Relaxed structures from a DFT study of a vacancy on Zn's site in ZnInGaO4 (R3m); ordered model

They can include metastable forms, forms that only their symmetry keeps from distorting, and reference structures, such as a clean host or a free molecule. Many lattices were held, and may come from another functional.

A supercell with the defect (9 Ga, 9 In, 36 O and 8 Zn atoms, charge -2), relaxed in r2SCAN:
62
Lattice="-4.9757 -8.6182 0 -9.9514 0 0 3.3171 -3.8303 -8.603" pbc="T T T"
Zn -1.66 -6.706 -8.595
O -8.285 -10.531 -8.038
O -4.977 -10.526 -8.044
O -1.659 -10.338 -7.978
O -6.626 -7.668 -8.044
O -3.33 -7.67 -8.046
O 0.013 -7.676 -8.049
O -4.806 -4.888 -7.978
O 1.511 -4.875 -8.003
O -1.665 -4.773 -8.05
Ga -11.613 -10.54 -6.124
Ga -4.981 -10.535 -6.059
O -6.633 -9.579 -6.097
Ga -9.941 -7.67 -6.091
Ga -6.635 -7.67 -6.059
Ga -3.324 -7.669 -6.086
O -1.651 -6.703 -6.122
Ga -8.279 -4.783 -6.143
Ga -4.98 -4.792 -6.123
Ga -1.658 -4.78 -6.091
Ga -8.28 -10.529 -6.05
O -9.914 -9.579 -6.008
O -3.353 -9.577 -6.023
O -8.283 -6.733 -6.048
O -4.991 -6.74 -6.023
O -6.629 -3.831 -6.015
O -3.298 -3.802 -6.008
O -0.018 -3.813 -6.048
O -6.662 -7.676 -4.109
O -9.963 -7.648 -4.122
O -3.268 -7.636 -4.134
O -8.307 -4.8 -4.147
O -4.959 -4.81 -4.122
O -1.651 -4.81 -4.122
O -6.642 -1.895 -4.122
O -3.279 -1.897 -4.075
O -0.024 -1.936 -4.109
In -9.948 -9.576 -3.063
In -8.291 -6.701 -3.072
In -9.946 -3.835 -3.072
In -6.631 -3.832 -3.108
In -3.312 -3.833 -3.064
In -13.286 -9.561 -3.029
In -11.604 -6.704 -3.039
In -4.968 -6.731 -3.029
In -6.601 -9.56 -2.945
O -4.946 -8.604 -2.058
O -11.586 -8.613 -1.988
O -8.318 -8.599 -1.979
O -9.941 -5.743 -1.981
O -6.644 -5.727 -2.007
O -3.298 -5.733 -1.988
O -8.279 -2.896 -2.007
O -4.977 -2.877 -1.987
O -1.651 -2.91 -1.979
Zn -11.646 -8.616 -0.017
Zn -8.265 -8.614 -0.006
Zn -6.616 -5.771 -0.031
Zn -3.332 -5.779 -0.018
Zn -9.947 -5.744 -0.004
Zn -11.591 -2.853 -0.006
Zn -8.303 -2.847 -0.03

A supercell with the defect (25 Ga, 25 In, 100 O and 24 Zn atoms, charge -2), relaxed in r2SCAN:
174
Lattice="-8.2929 -4.7879 8.603 0 9.5758 8.603 -8.2929 4.7879 -8.603" pbc="T T T"
Ga -9.943 3.835 -6.138
Ga -6.644 3.835 -6.138
Ga -8.294 6.692 -6.138
O -8.293 4.788 -6.029
O -9.969 3.82 -4.144
O -6.618 3.82 -4.144
O -8.293 6.723 -4.144
In -13.269 1.915 -3.053
In -9.953 1.915 -3.081
In -6.634 1.915 -3.081
In -3.317 1.915 -3.053
In -11.611 4.787 -3.081
In -8.293 4.788 -3.131
In -4.976 4.787 -3.081
In -9.951 7.661 -3.081
In -6.635 7.661 -3.081
In -8.293 10.534 -3.053
O -11.602 2.877 -1.995
O -8.293 2.883 -2.01
O -4.985 2.877 -1.995
O -9.943 5.74 -2.01
O -6.643 5.74 -2.01
O -8.293 8.608 -1.995
Zn -13.304 0.012 -0.017
Zn -9.95 0.013 -0.014
Zn -6.636 0.013 -0.013
Zn -3.283 0.012 -0.017
Zn -14.935 2.836 -0.017
Zn -1.653 2.837 -0.017
Zn -11.604 2.876 -0.024
Zn -8.293 2.883 -0.042
Zn -4.983 2.877 -0.024
Zn -13.257 5.74 -0.013
Zn -9.943 5.74 -0.042
Zn -6.644 5.74 -0.042
Zn -3.33 5.74 -0.014
Zn -11.6 8.61 -0.013
Zn -8.293 8.61 -0.024
Zn -4.987 8.61 -0.014
Zn -9.924 11.514 -0.017
Zn -6.663 11.514 -0.017
O -13.244 1.929 0.557
O -9.94 1.928 0.558
O -6.647 1.929 0.558
O -3.343 1.929 0.558
O -11.593 4.791 0.558
O -8.293 4.788 0.56
O -4.994 4.792 0.558
O -9.946 7.643 0.558
O -6.64 7.643 0.558
O -8.293 10.504 0.558
Ga -8.293 -0.959 2.539
Ga -11.62 -0.94 2.518
Ga -4.967 -0.94 2.518
O -9.944 0.011 2.526
O -6.642 0.011 2.526
Ga -13.252 1.925 2.532
Ga -9.945 1.919 2.535
Ga -6.641 1.919 2.535
Ga -3.335 1.925 2.532
O -11.59 2.884 2.524
O -8.293 2.88 2.53
O -4.996 2.884 2.524
Ga -14.917 4.771 2.518
Ga -11.603 4.791 2.535
Ga -8.293 4.788 2.538
Ga -4.983 4.791 2.535
Ga -1.669 4.771 2.518
O -13.256 5.747 2.526
O -9.945 5.741 2.53
O -6.641 5.742 2.53
O -3.331 5.747 2.526
Ga -13.27 7.661 2.539
Ga -9.951 7.652 2.535
Ga -6.635 7.653 2.535
Ga -3.317 7.661 2.539
O -11.605 8.606 2.526
O -8.293 8.595 2.524
O -4.981 8.606 2.526
Ga -11.591 10.533 2.518
Ga -8.293 10.513 2.532
Ga -4.996 10.533 2.518
O -13.246 0.037 2.576
O -3.34 0.037 2.577
O -14.884 2.874 2.576
O -1.703 2.874 2.577
O -9.931 11.453 2.577
O -6.655 11.452 2.577
O -11.597 -0.962 4.479
O -8.293 -0.979 4.492
O -4.989 -0.962 4.479
O -13.24 1.931 4.503
O -9.945 1.917 4.496
O -6.642 1.917 4.496
O -3.346 1.931 4.503
O -14.925 4.801 4.479
O -11.605 4.792 4.496
O -8.293 4.788 4.502
O -4.981 4.793 4.496
O -1.662 4.801 4.479
O -13.288 7.671 4.492
O -9.953 7.653 4.496
O -6.633 7.653 4.496
O -3.299 7.671 4.492
O -11.621 10.524 4.479
O -8.293 10.5 4.503
O -4.966 10.524 4.479
In -8.293 -2.905 5.603
In -9.95 -0.009 5.56
In -6.637 -0.01 5.56
In -11.608 2.874 5.576
In -8.293 2.869 5.579
In -4.979 2.874 5.576
In -9.955 5.747 5.579
In -6.632 5.747 5.579
In -13.276 5.752 5.56
In -3.311 5.752 5.56
In -14.955 8.634 5.603
In -11.62 8.621 5.56
In -8.293 8.615 5.576
In -4.967 8.621 5.56
In -1.632 8.634 5.603
O -9.969 -1.908 6.615
O -6.617 -1.908 6.615
O -11.614 0.951 6.619
O -8.293 0.951 6.632
O -4.973 0.951 6.619
O -13.276 3.83 6.619
O -9.951 3.83 6.639
O -6.635 3.83 6.639
O -3.31 3.83 6.619
O -14.93 6.684 6.615
O -11.616 6.706 6.632
O -8.293 6.702 6.639
O -4.97 6.706 6.632
O -1.656 6.684 6.615
O -13.254 9.587 6.615
O -9.956 9.582 6.619
O -6.631 9.582 6.619
O -3.333 9.587 6.615
Zn -8.293 0.918 8.616
Zn -9.956 3.828 8.621
Zn -6.63 3.827 8.621
Zn -11.644 6.722 8.616
Zn -8.293 6.708 8.621
Zn -4.942 6.722 8.616
O -8.294 -2.658 9.221
O -9.983 0.006 9.158
O -6.603 0.006 9.158
O -11.623 2.865 9.162
O -8.293 2.858 9.155
O -4.964 2.865 9.162
O -13.279 5.715 9.158
O -3.307 5.715 9.158
O -9.965 5.753 9.155
O -6.622 5.753 9.155
O -14.742 8.51 9.221
O -1.845 8.51 9.221
O -11.589 8.642 9.158
O -8.293 8.632 9.162
O -4.998 8.642 9.158
O -8.293 0.932 11.087
Ga -8.293 2.857 11.131
O -9.953 3.83 11.084
O -6.633 3.829 11.084
Ga -9.966 5.753 11.131
Ga -6.621 5.753 11.131
O -11.633 6.716 11.087
O -8.293 6.704 11.084
O -4.954 6.716 11.087
O -8.293 2.841 13.058
O -9.979 5.761 13.058
O -6.608 5.761 13.058
O -8.293 4.788 15.135

A supercell with the defect (9 Ga, 9 In, 36 O and 8 Zn atoms, charge -2), relaxed in HSE06:
62
Lattice="-4.9688 -8.6062 0 -9.9376 0 0 3.3125 -3.825 -8.6122" pbc="T T T"
Zn -1.662 -6.696 -8.609
O 0.008 -7.665 -8.052
O -1.667 -4.766 -8.052
O -8.277 -10.515 -8.042
O -4.975 -10.51 -8.046
O -1.66 -10.32 -7.97
O -6.622 -7.657 -8.046
O -3.33 -7.659 -8.047
O -4.801 -4.881 -7.971
O 1.5 -4.87 -7.997
Ga -11.602 -10.527 -6.126
Ga -8.272 -10.514 -6.054
Ga -4.979 -10.52 -6.063
O -6.629 -9.565 -6.095
Ga -9.931 -7.659 -6.097
Ga -6.631 -7.659 -6.063
Ga -3.324 -7.657 -6.091
O -1.652 -6.692 -6.121
Ga -8.274 -4.777 -6.148
Ga -4.979 -4.785 -6.126
Ga -1.66 -4.772 -6.097
O -9.901 -9.564 -6.011
O -3.356 -9.562 -6.024
O -8.277 -6.726 -6.049
O -4.989 -6.732 -6.024
O -6.626 -3.826 -6.021
O -3.295 -3.794 -6.01
O -0.025 -3.806 -6.049
O -6.66 -7.661 -4.113
O -9.953 -7.638 -4.123
O -3.267 -7.624 -4.14
O -8.299 -4.792 -4.148
O -4.958 -4.8 -4.124
O -1.654 -4.801 -4.123
O -6.636 -1.894 -4.124
O -3.282 -1.895 -4.076
O -0.027 -1.937 -4.113
In -9.939 -9.561 -3.07
In -11.593 -6.694 -3.051
In -8.284 -6.691 -3.08
In -9.937 -3.829 -3.08
In -6.627 -3.826 -3.111
In -3.312 -3.827 -3.07
In -13.271 -9.547 -3.044
In -6.597 -9.547 -2.964
In -4.966 -6.72 -3.044
O -4.944 -8.592 -2.091
O -11.577 -8.601 -2.002
O -8.308 -8.587 -1.993
O -9.932 -5.734 -1.996
O -6.638 -5.72 -2.02
O -3.299 -5.726 -2.002
O -8.273 -2.888 -2.02
O -4.975 -2.872 -2
O -1.653 -2.901 -1.993
Zn -11.636 -8.605 -0.022
Zn -8.256 -8.603 -0.011
Zn -6.608 -5.764 -0.034
Zn -3.333 -5.773 -0.022
Zn -9.937 -5.736 -0.011
Zn -8.297 -2.838 -0.034
Zn -1.642 -2.846 -0.011

A supercell with the defect (9 Ga, 9 In, 36 O and 8 Zn atoms, charge -2), relaxed in PBEsol:
62
Lattice="-4.9748 -8.6167 0 -9.9497 0 0 3.3166 -3.8296 -8.5971" pbc="T T T"
Zn -1.665 -6.704 -8.592
O -8.29 -10.53 -8.038
O -4.979 -10.524 -8.044
O -1.663 -10.34 -7.974
O -6.629 -7.664 -8.044
O -3.334 -7.667 -8.045
O 0.007 -7.674 -8.049
O -4.816 -4.883 -7.974
O 1.512 -4.87 -8.002
O -1.67 -4.772 -8.049
Ga -11.616 -10.539 -6.12
Ga -4.985 -10.532 -6.057
O -6.637 -9.577 -6.099
Ga -9.944 -7.669 -6.09
Ga -6.638 -7.668 -6.057
Ga -3.328 -7.667 -6.085
O -1.655 -6.701 -6.121
Ga -8.284 -4.783 -6.143
Ga -4.985 -4.791 -6.12
Ga -1.663 -4.779 -6.09
Ga -8.282 -10.527 -6.047
O -9.915 -9.578 -6.003
O -3.359 -9.574 -6.019
O -8.286 -6.733 -6.045
O -4.995 -6.739 -6.02
O -6.633 -3.831 -6.007
O -3.301 -3.8 -6.003
O -0.024 -3.811 -6.045
O -6.665 -7.675 -4.106
O -9.966 -7.647 -4.118
O -3.272 -7.634 -4.132
O -8.312 -4.799 -4.144
O -4.962 -4.81 -4.119
O -1.655 -4.809 -4.118
O -6.646 -1.892 -4.119
O -3.281 -1.895 -4.07
O -0.03 -1.935 -4.106
In -9.951 -9.573 -3.061
In -8.294 -6.699 -3.069
In -9.949 -3.834 -3.069
In -6.635 -3.831 -3.108
In -3.316 -3.832 -3.061
In -13.289 -9.558 -3.031
In -11.607 -6.702 -3.036
In -4.972 -6.73 -3.03
In -6.603 -9.557 -2.944
O -11.59 -8.612 -1.986
O -8.32 -8.596 -1.976
O -4.948 -8.601 -2.049
O -9.943 -5.741 -1.979
O -6.646 -5.726 -2.006
O -3.303 -5.732 -1.986
O -8.282 -2.893 -2.005
O -4.982 -2.876 -1.987
O -1.655 -2.907 -1.976
Zn -11.649 -8.616 -0.018
Zn -8.268 -8.614 -0.006
Zn -6.617 -5.767 -0.031
Zn -3.337 -5.778 -0.018
Zn -9.95 -5.743 -0.004
Zn -1.646 -2.851 -0.006
Zn -8.305 -2.843 -0.031
